Relaxed structures: Fe3Co

A uniaxial stress strained Fe3Co along [100]. Positive strain is tensile. The atoms and the rest of the lattice relaxed, so that the only stress is the imposed one.

Fe3Co (Cmmm), -0.8% uniaxial strain along [100], spin-polarized, relaxed in PBEsol (VASP):
{"group": "Cmmm", "cell": {"a": 2.762, "b": 3.973, "c": 7.955}, "sites": [["Co", "2c", 0, 0.5, 0.5], ["Fe", "2b", 0, 0.5, 0], ["Fe", "4k", 0, 0, 0.2515]]}

Fe3Co (Cmmm), +0.8% uniaxial strain along [100], spin-polarized, relaxed in PBEsol (VASP):
{"group": "Cmmm", "cell": {"a": 2.807, "b": 3.953, "c": 7.908}, "sites": [["Co", "2c", 0, 0.5, 0.5], ["Fe", "2b", 0, 0.5, 0], ["Fe", "4k", 0, 0, 0.2517]]}

Fe3Co (Cmmm), +1.6% uniaxial strain along [100], spin-polarized, relaxed in PBEsol (VASP):
{"group": "Cmmm", "cell": {"a": 2.829, "b": 3.943, "c": 7.885}, "sites": [["Co", "2c", 0, 0.5, 0.5], ["Fe", "2b", 0, 0.5, 0], ["Fe", "4k", 0, 0, 0.2518]]}

Fe3Co (Cmmm), +1.6% uniaxial strain along [100], other dimensions held, spin-polarized, relaxed in PBEsol (VASP):
{"group": "Cmmm", "cell": {"a": 2.829, "b": 3.963, "c": 7.931}, "sites": [["Co", "2c", 0, 0.5, 0.5], ["Fe", "2b", 0, 0.5, 0], ["Fe", "4k", 0, 0, 0.2519]]}
